Relaxed structures: BaAg2Ga3

In BaAg2Ga3, a fraction x of the Ag atoms was replaced by Hg. Every composition used one cell of 12 atoms with 4 of these sites, and the atoms and the lattice relaxed.

BaAg2Ga3 (P6/mmm), relaxed in PBEsol:
{"group": "P6/mmm", "cell": {"a": 5.704, "c": 4.422}, "sites": [["Ag", "2c", "1/3", "2/3", 0], ["Ba", "1a", 0, 0, 0], ["Ga", "3g", 0, 0.5, 0.5]]}

BaAg2Ga3 (P6/mmm), relaxed in HSE12s:
{"group": "P6/mmm", "cell": {"a": 5.797, "c": 4.525}, "sites": [["Ag", "2c", "1/3", "2/3", 0], ["Ba", "1a", 0, 0, 0], ["Ga", "3g", 0, 0.5, 0.5]]}

BaAg2Ga3 (P6/mmm), relaxed in HSE06:
{"group": "P6/mmm", "cell": {"a": 5.792, "c": 4.506}, "sites": [["Ag", "2c", "1/3", "2/3", 0], ["Ba", "1a", 0, 0, 0], ["Ga", "3g", 0, 0.5, 0.5]]}

Ba2Ag3HgGa6 (P-6m2), relaxed in r2SCAN:
{"group": "P-6m2", "cell": {"a": 5.821, "c": 9.001}, "sites": [["Ag", "1b", 0, 0, 0.5], ["Ag", "1c", "1/3", "2/3", 0], ["Ag", "1d", "1/3", "2/3", 0.5], ["Ba", "1e", "2/3", "1/3", 0], ["Ba", "1f", "2/3", "1/3", 0.5], ["Ga", "6n", 0.1701, 0.3401, 0.2546], ["Hg", "1a", 0, 0, 0]]}

Ba2Ag3HgGa6 (P-6m2), relaxed in HSE12s:
{"group": "P-6m2", "cell": {"a": 5.846, "c": 9.104}, "sites": [["Ag", "1b", 0, 0, 0.5], ["Ag", "1c", "1/3", "2/3", 0], ["Ag", "1d", "1/3", "2/3", 0.5], ["Ba", "1e", "2/3", "1/3", 0], ["Ba", "1f", "2/3", "1/3", 0.5], ["Ga", "6n", 0.1695, 0.3389, 0.254], ["Hg", "1a", 0, 0, 0]]}

BaAgHgGa3 (P63/mmc), relaxed in r2SCAN:
{"group": "P6_3/mmc", "cell": {"a": 5.883, "c": 9.05}, "sites": [["Ag", "2c", "1/3", "2/3", 0.25], ["Ba", "2b", 0, 0, 0.25], ["Ga", "6g", 0, 0.5, 0], ["Hg", "2d", "1/3", "2/3", 0.75]]}

BaAgHgGa3 (P63/mmc), relaxed in HSE12s:
{"group": "P6_3/mmc", "cell": {"a": 5.909, "c": 9.136}, "sites": [["Ag", "2c", "1/3", "2/3", 0.25], ["Ba", "2b", 0, 0, 0.25], ["Ga", "6g", 0, 0.5, 0], ["Hg", "2d", "1/3", "2/3", 0.75]]}

BaAgHgGa3 (P63/mmc), relaxed in HSE06:
{"group": "P6_3/mmc", "cell": {"a": 5.905, "c": 9.108}, "sites": [["Ag", "2c", "1/3", "2/3", 0.25], ["Ba", "2b", 0, 0, 0.25], ["Ga", "6g", 0, 0.5, 0], ["Hg", "2d", "1/3", "2/3", 0.75]]}

Ba2AgHg3Ga6 (P-6m2), relaxed in r2SCAN:
{"group": "P-6m2", "cell": {"a": 5.958, "c": 9.134}, "sites": [["Ag", "1f", "2/3", "1/3", 0.5], ["Ba", "1a", 0, 0, 0], ["Ba", "1b", 0, 0, 0.5], ["Ga", "6n", 0.504, 0.008, 0.2552], ["Hg", "1c", "1/3", "2/3", 0], ["Hg", "1d", "1/3", "2/3", 0.5], ["Hg", "1e", "2/3", "1/3", 0]]}

Ba2AgHg3Ga6 (P-6m2), relaxed in HSE12s:
{"group": "P-6m2", "cell": {"a": 5.981, "c": 9.226}, "sites": [["Ag", "1f", "2/3", "1/3", 0.5], ["Ba", "1a", 0, 0, 0], ["Ba", "1b", 0, 0, 0.5], ["Ga", "6n", 0.5034, 0.0067, 0.2543], ["Hg", "1c", "1/3", "2/3", 0], ["Hg", "1d", "1/3", "2/3", 0.5], ["Hg", "1e", "2/3", "1/3", 0]]}

BaHg2Ga3 (P6/mmm), relaxed in PBEsol:
{"group": "P6/mmm", "cell": {"a": 5.953, "c": 4.576}, "sites": [["Ba", "1a", 0, 0, 0], ["Ga", "3g", 0, 0.5, 0.5], ["Hg", "2c", "1/3", "2/3", 0]]}

BaHg2Ga3 (P6/mmm), relaxed in r2SCAN:
{"group": "P6/mmm", "cell": {"a": 6.032, "c": 4.605}, "sites": [["Ba", "1a", 0, 0, 0], ["Ga", "3g", 0, 0.5, 0.5], ["Hg", "2c", "1/3", "2/3", 0]]}

BaHg2Ga3 (P6/mmm), relaxed in HSE12s:
{"group": "P6/mmm", "cell": {"a": 6.067, "c": 4.632}, "sites": [["Ba", "1a", 0, 0, 0], ["Ga", "3g", 0, 0.5, 0.5], ["Hg", "2c", "1/3", "2/3", 0]]}
